Relaxed structures: Zr3SiO8

In Zr3SiO8, every Zr atom was replaced by Sn or Hf. Each began in the structure of Zr3SiO8, and the atoms and the lattice relaxed within its symmetry.

Zr3SiO8 (I-42m), relaxed in HSE06 (our DFT code):
{"group": "I-42m", "cell": {"a": 4.952, "c": 10.417}, "sites": [["O", "8i", 0.1896, 0.1896, 0.8388], ["O", "8i", 0.2014, 0.2014, 0.5841], ["Si", "2b", 0, 0, 0.5], ["Zr", "2a", 0, 0, 0], ["Zr", "4d", 0, 0.5, 0.25]]}

Zr3SiO8 (I-42m), relaxed in PBEsol (our DFT code):
{"group": "I-42m", "cell": {"a": 4.951, "c": 10.393}, "sites": [["O", "8i", 0.1904, 0.1904, 0.8395], ["O", "8i", 0.2024, 0.2024, 0.585], ["Si", "2b", 0, 0, 0.5], ["Zr", "2a", 0, 0, 0], ["Zr", "4d", 0, 0.5, 0.25]]}

Zr3SiO8 (I-42m), relaxed in vdW-DF2 (VASP):
{"group": "I-42m", "cell": {"a": 5.066, "c": 10.729}, "sites": [["O", "8i", 0.1883, 0.1883, 0.8373], ["O", "8i", 0.2007, 0.2007, 0.5823], ["Si", "2b", 0, 0, 0.5], ["Zr", "2a", 0, 0, 0], ["Zr", "4d", 0, 0.5, 0.25]]}

Zr3SiO8 (I-42m), relaxed in vdW-DF (SIESTA):
{"group": "I-42m", "cell": {"a": 5.038, "c": 10.654}, "sites": [["O", "8i", 0.1891, 0.1891, 0.8378], ["O", "8i", 0.2024, 0.2024, 0.5832], ["Si", "2b", 0, 0, 0.5], ["Zr", "2a", 0, 0, 0], ["Zr", "4d", 0, 0.5, 0.25]]}

Sn3SiO8 (I-42m), unstable to distortion according to a learned potential, relaxed in PBEsol (our DFT code):
{"group": "I-42m", "cell": {"a": 4.902, "c": 10.552}, "sites": [["O", "8i", 0.1923, 0.1923, 0.838], ["O", "8i", 0.2062, 0.2062, 0.5828], ["Si", "2b", 0, 0, 0.5], ["Sn", "2a", 0, 0, 0], ["Sn", "4d", 0, 0.5, 0.25]]}

Sn3SiO8 (I-42m), unstable to distortion according to a learned potential, relaxed in r2SCAN (our DFT code):
{"group": "I-42m", "cell": {"a": 4.89, "c": 10.562}, "sites": [["O", "8i", 0.1912, 0.1912, 0.8366], ["O", "8i", 0.206, 0.206, 0.5814], ["Si", "2b", 0, 0, 0.5], ["Sn", "2a", 0, 0, 0], ["Sn", "4d", 0, 0.5, 0.25]]}

Sn3SiO8 (I-42m), unstable to distortion according to a learned potential, relaxed in vdW-DF2 (VASP):
{"group": "I-42m", "cell": {"a": 5.023, "c": 11.029}, "sites": [["O", "8i", 0.191, 0.191, 0.8353], ["O", "8i", 0.2041, 0.2041, 0.5794], ["Si", "2b", 0, 0, 0.5], ["Sn", "2a", 0, 0, 0], ["Sn", "4d", 0, 0.5, 0.25]]}

Sn3SiO8 (I-42m), unstable to distortion according to a learned potential, relaxed in vdW-DF (SIESTA):
{"group": "I-42m", "cell": {"a": 5.033, "c": 10.975}, "sites": [["O", "8i", 0.1927, 0.1927, 0.8374], ["O", "8i", 0.2042, 0.2042, 0.5813], ["Si", "2b", 0, 0, 0.5], ["Sn", "2a", 0, 0, 0], ["Sn", "4d", 0, 0.5, 0.25]]}

Hf3SiO8 (I-42m), relaxed in HSE06 (our DFT code):
{"group": "I-42m", "cell": {"a": 4.935, "c": 10.393}, "sites": [["Hf", "2a", 0, 0, 0], ["Hf", "4d", 0, 0.5, 0.25], ["O", "8i", 0.1901, 0.1901, 0.8389], ["O", "8i", 0.2023, 0.2023, 0.584], ["Si", "2b", 0, 0, 0.5]]}

Hf3SiO8 (I-42m), relaxed in PBEsol (our DFT code):
{"group": "I-42m", "cell": {"a": 4.926, "c": 10.362}, "sites": [["Hf", "2a", 0, 0, 0], ["Hf", "4d", 0, 0.5, 0.25], ["O", "8i", 0.1909, 0.1909, 0.8394], ["O", "8i", 0.2038, 0.2038, 0.5849], ["Si", "2b", 0, 0, 0.5]]}

Hf3SiO8 (I-42m), relaxed in r2SCAN (our DFT code):
{"group": "I-42m", "cell": {"a": 4.934, "c": 10.406}, "sites": [["Hf", "2a", 0, 0, 0], ["Hf", "4d", 0, 0.5, 0.25], ["O", "8i", 0.19, 0.19, 0.8386], ["O", "8i", 0.2026, 0.2026, 0.5838], ["Si", "2b", 0, 0, 0.5]]}

Hf3SiO8 (I-42m), relaxed in vdW-DF2 (VASP):
{"group": "I-42m", "cell": {"a": 5.023, "c": 10.653}, "sites": [["Hf", "2a", 0, 0, 0], ["Hf", "4d", 0, 0.5, 0.25], ["O", "8i", 0.1892, 0.1892, 0.8372], ["O", "8i", 0.2028, 0.2028, 0.5824], ["Si", "2b", 0, 0, 0.5]]}

Hf3SiO8 (I-42m), relaxed in vdW-DF (SIESTA):
{"group": "I-42m", "cell": {"a": 5.0, "c": 10.599}, "sites": [["Hf", "2a", 0, 0, 0], ["Hf", "4d", 0, 0.5, 0.25], ["O", "8i", 0.19, 0.19, 0.8377], ["O", "8i", 0.2042, 0.2042, 0.5832], ["Si", "2b", 0, 0, 0.5]]}

Sn3SiO8 (I-42m), held on the lattice of Zr3SiO8, relaxed in HSE06 (our DFT code):
{"group": "I-42m", "cell": {"a": 4.952, "c": 10.417}, "sites": [["O", "8i", 0.1899, 0.1899, 0.8365], ["O", "8i", 0.2046, 0.2046, 0.5821], ["Si", "2b", 0, 0, 0.5], ["Sn", "2a", 0, 0, 0], ["Sn", "4d", 0, 0.5, 0.25]]}

Sn3SiO8 (I-42m), held on the lattice of Zr3SiO8, relaxed in PBEsol (our DFT code):
{"group": "I-42m", "cell": {"a": 4.951, "c": 10.393}, "sites": [["O", "8i", 0.1912, 0.1912, 0.8386], ["O", "8i", 0.2044, 0.2044, 0.5843], ["Si", "2b", 0, 0, 0.5], ["Sn", "2a", 0, 0, 0], ["Sn", "4d", 0, 0.5, 0.25]]}

Sn3SiO8 (I-42m), held on the lattice of Zr3SiO8, relaxed in r2SCAN (our DFT code):
{"group": "I-42m", "cell": {"a": 4.966, "c": 10.455}, "sites": [["O", "8i", 0.1896, 0.1896, 0.8367], ["O", "8i", 0.204, 0.204, 0.5823], ["Si", "2b", 0, 0, 0.5], ["Sn", "2a", 0, 0, 0], ["Sn", "4d", 0, 0.5, 0.25]]}

Sn3SiO8 (I-42m), held on the lattice of Zr3SiO8, relaxed in vdW-DF2 (VASP):
{"group": "I-42m", "cell": {"a": 5.066, "c": 10.729}, "sites": [["O", "8i", 0.1894, 0.1894, 0.8369], ["O", "8i", 0.2017, 0.2017, 0.5821], ["Si", "2b", 0, 0, 0.5], ["Sn", "2a", 0, 0, 0], ["Sn", "4d", 0, 0.5, 0.25]]}

Sn3SiO8 (I-42m), held on the lattice of Zr3SiO8, relaxed in vdW-DF (SIESTA):
{"group": "I-42m", "cell": {"a": 5.038, "c": 10.654}, "sites": [["O", "8i", 0.1921, 0.1921, 0.8394], ["O", "8i", 0.2026, 0.2026, 0.5841], ["Si", "2b", 0, 0, 0.5], ["Sn", "2a", 0, 0, 0], ["Sn", "4d", 0, 0.5, 0.25]]}
